Relaxed structures: Cr2CoGe

In Cr2CoGe, one Ge atom in 8 was replaced by Al, In or Sn. All runs used one cell of 32 atoms, in which the atoms and the lattice relaxed.

Al substituting for Ge in Cr2CoGe (F-43m), 1 in 8, spin-polarized, relaxed in PBEsol (doubtful):
{"group": "F-43m", "cell": {"a": 11.389}, "sites": [["Al", "4a", 0, 0, 0], ["Co", "16e", 0.1241, 0.1241, 0.3759], ["Co", "16e", 0.1256, 0.1256, 0.8744], ["Cr", "4c", 0.25, 0.25, 0.25], ["Cr", "4d", 0.25, 0.25, 0.75], ["Cr", "16e", 0.125, 0.125, 0.625], ["Cr", "16e", 0.1252, 0.1252, 0.1252], ["Cr", "24f", 0, 0, 0.2474], ["Ge", "4b", 0, 0, 0.5], ["Ge", "24g", 0.0002, 0.25, 0.25]]}

Al substituting for Ge in Cr2CoGe (F-43m), 1 in 8, spin-polarized, relaxed in r2SCAN (doubtful):
{"group": "F-43m", "cell": {"a": 11.73}, "sites": [["Al", "4a", 0, 0, 0], ["Co", "16e", 0.1245, 0.1245, 0.3755], ["Co", "16e", 0.1257, 0.1257, 0.8743], ["Cr", "4c", 0.25, 0.25, 0.25], ["Cr", "4d", 0.25, 0.25, 0.75], ["Cr", "16e", 0.1248, 0.1248, 0.6248], ["Cr", "16e", 0.1254, 0.1254, 0.1254], ["Cr", "24f", 0, 0, 0.2476], ["Ge", "4b", 0, 0, 0.5], ["Ge", "24g", 0.0001, 0.25, 0.25]]}

In substituting for Ge in Cr2CoGe (F-43m), 1 in 8, spin-polarized, relaxed in PBEsol (doubtful):
{"group": "F-43m", "cell": {"a": 11.467}, "sites": [["Co", "16e", 0.1241, 0.1241, 0.3759], ["Co", "16e", 0.1291, 0.1291, 0.8709], ["Cr", "4c", 0.25, 0.25, 0.25], ["Cr", "4d", 0.25, 0.25, 0.75], ["Cr", "16e", 0.1246, 0.1246, 0.6246], ["Cr", "16e", 0.1287, 0.1287, 0.1287], ["Cr", "24f", 0, 0, 0.251], ["Ge", "4b", 0, 0, 0.5], ["Ge", "24g", 0.0003, 0.25, 0.75], ["In", "4a", 0, 0, 0]]}

In substituting for Ge in Cr2CoGe (F-43m), 1 in 8, spin-polarized, relaxed in r2SCAN (doubtful):
{"group": "F-43m", "cell": {"a": 11.818}, "sites": [["Co", "16e", 0.1246, 0.1246, 0.3754], ["Co", "16e", 0.1286, 0.1286, 0.8714], ["Cr", "4c", 0.25, 0.25, 0.25], ["Cr", "4d", 0.25, 0.25, 0.75], ["Cr", "16e", 0.1247, 0.1247, 0.6247], ["Cr", "16e", 0.1287, 0.1287, 0.1287], ["Cr", "24f", 0, 0, 0.2501], ["Ge", "4b", 0, 0, 0.5], ["Ge", "24g", 0.0008, 0.25, 0.75], ["In", "4a", 0, 0, 0]]}

Sn substituting for Ge in Cr2CoGe (F-43m), 1 in 8, spin-polarized, relaxed in PBEsol (doubtful):
{"group": "F-43m", "cell": {"a": 11.465}, "sites": [["Co", "16e", 0.1247, 0.1247, 0.3753], ["Co", "16e", 0.1286, 0.1286, 0.8714], ["Cr", "4c", 0.25, 0.25, 0.25], ["Cr", "4d", 0.25, 0.25, 0.75], ["Cr", "16e", 0.1247, 0.1247, 0.6247], ["Cr", "16e", 0.1286, 0.1286, 0.1286], ["Cr", "24f", 0, 0, 0.2521], ["Ge", "4b", 0, 0, 0.5], ["Ge", "24g", 0.0005, 0.25, 0.75], ["Sn", "4a", 0, 0, 0]]}

Sn substituting for Ge in Cr2CoGe (F-43m), 1 in 8, spin-polarized, relaxed in r2SCAN (doubtful):
{"group": "F-43m", "cell": {"a": 11.811}, "sites": [["Co", "16e", 0.1248, 0.1248, 0.3752], ["Co", "16e", 0.128, 0.128, 0.872], ["Cr", "4c", 0.25, 0.25, 0.25], ["Cr", "4d", 0.25, 0.25, 0.75], ["Cr", "16e", 0.1248, 0.1248, 0.6248], ["Cr", "16e", 0.1287, 0.1287, 0.1287], ["Cr", "24f", 0, 0, 0.2507], ["Ge", "4b", 0, 0, 0.5], ["Ge", "24g", 0.0008, 0.25, 0.75], ["Sn", "4a", 0, 0, 0]]}
